Relaxed structures: AgCu3

Biaxial strain was applied to AgCu3 in the (001) plane. Positive strain is tensile. Indices refer to the conventional cell of the ordered crystal (C2/m). On the cubic axes of the simpler crystal in which Cu and Ag aren't told apart, (001) is of the type {311}. The atoms and the rest of the lattice relaxed, so that the only stress is the imposed one.

AgCu3 (C2/m), relaxed in LDA (SIESTA):
{"group": "C2/m", "cell": {"a": 8.547, "b": 2.632, "c": 4.447, "beta": 102.0}, "sites": [["Ag", "2b", 0, 0.5, 0], ["Cu", "2c", 0, 0, 0.5], ["Cu", "4i", 0.2433, 0.5, 0.7355]]}

AgCu3 (C2/m), -1.2% biaxial strain in the (001) plane, relaxed in r2SCAN (VASP):
{"group": "C2/m", "cell": {"a": 8.598, "b": 2.641, "c": 4.633, "beta": 100.22}, "sites": [["Ag", "2b", 0, 0.5, 0], ["Cu", "2c", 0, 0, 0.5], ["Cu", "4i", 0.2444, 0.5, 0.7322]]}

AgCu3 (C2/m), -1.2% biaxial strain in the (001) plane, relaxed in PBEsol (GPAW):
{"group": "C2/m", "cell": {"a": 8.568, "b": 2.626, "c": 4.611, "beta": 100.13}, "sites": [["Ag", "2b", 0, 0.5, 0], ["Cu", "2c", 0, 0, 0.5], ["Cu", "4i", 0.245, 0.5, 0.7345]]}

AgCu3 (C2/m), -1.2% biaxial strain in the (001) plane, relaxed in LDA (SIESTA):
{"group": "C2/m", "cell": {"a": 8.444, "b": 2.6, "c": 4.509, "beta": 100.48}, "sites": [["Ag", "2b", 0, 0.5, 0], ["Cu", "2c", 0, 0, 0.5], ["Cu", "4i", 0.2443, 0.5, 0.7342]]}

AgCu3 (C2/m), +1.2% biaxial strain in the (001) plane, relaxed in r2SCAN (VASP):
{"group": "C2/m", "cell": {"a": 8.808, "b": 2.705, "c": 4.509, "beta": 102.74}, "sites": [["Ag", "2b", 0, 0.5, 0], ["Cu", "2c", 0, 0, 0.5], ["Cu", "4i", 0.2426, 0.5, 0.735]]}

AgCu3 (C2/m), +1.2% biaxial strain in the (001) plane, relaxed in PBEsol (GPAW):
{"group": "C2/m", "cell": {"a": 8.777, "b": 2.689, "c": 4.491, "beta": 102.56}, "sites": [["Ag", "2b", 0, 0.5, 0], ["Cu", "2c", 0, 0, 0.5], ["Cu", "4i", 0.2434, 0.5, 0.7371]]}

AgCu3 (C2/m), +1.2% biaxial strain in the (001) plane, relaxed in LDA (SIESTA):
{"group": "C2/m", "cell": {"a": 8.653, "b": 2.663, "c": 4.389, "beta": 103.8}, "sites": [["Ag", "2b", 0, 0.5, 0], ["Cu", "2c", 0, 0, 0.5], ["Cu", "4i", 0.2422, 0.5, 0.7365]]}

AgCu3 (C2/m), +2.4% biaxial strain in the (001) plane, relaxed in r2SCAN (VASP):
{"group": "C2/m", "cell": {"a": 8.914, "b": 2.737, "c": 4.453, "beta": 104.45}, "sites": [["Ag", "2b", 0, 0.5, 0], ["Cu", "2c", 0, 0, 0.5], ["Cu", "4i", 0.2414, 0.5, 0.736]]}

AgCu3 (C2/m), +2.4% biaxial strain in the (001) plane, relaxed in PBEsol (GPAW):
{"group": "C2/m", "cell": {"a": 8.883, "b": 2.721, "c": 4.438, "beta": 104.26}, "sites": [["Ag", "2b", 0, 0.5, 0], ["Cu", "2c", 0, 0, 0.5], ["Cu", "4i", 0.2423, 0.5, 0.7378]]}

AgCu3 (C2/m), +2.4% biaxial strain in the (001) plane, relaxed in LDA (SIESTA):
{"group": "C2/m", "cell": {"a": 8.761, "b": 2.695, "c": 4.334, "beta": 106.06}, "sites": [["Ag", "2b", 0, 0.5, 0], ["Cu", "2c", 0, 0, 0.5], ["Cu", "4i", 0.2411, 0.5, 0.7372]]}

AgCu3 (C2/m), +2.4% biaxial strain in the (001) plane, other dimensions held, relaxed in r2SCAN (VASP):
{"group": "C2/m", "cell": {"a": 8.912, "b": 2.737, "c": 4.573, "beta": 101.67}, "sites": [["Ag", "2b", 0, 0.5, 0], ["Cu", "2c", 0, 0, 0.5], ["Cu", "4i", 0.2432, 0.5, 0.7343]]}

AgCu3 (C2/m), +2.4% biaxial strain in the (001) plane, other dimensions held, relaxed in PBEsol (GPAW):
{"group": "C2/m", "cell": {"a": 8.881, "b": 2.721, "c": 4.554, "beta": 101.48}, "sites": [["Ag", "2b", 0, 0.5, 0], ["Cu", "2c", 0, 0, 0.5], ["Cu", "4i", 0.244, 0.5, 0.7364]]}

AgCu3 (C2/m), +2.4% biaxial strain in the (001) plane, other dimensions held, relaxed in LDA (SIESTA):
{"group": "C2/m", "cell": {"a": 8.753, "b": 2.695, "c": 4.451, "beta": 102.27}, "sites": [["Ag", "2b", 0, 0.5, 0], ["Cu", "2c", 0, 0, 0.5], ["Cu", "4i", 0.243, 0.5, 0.7358]]}
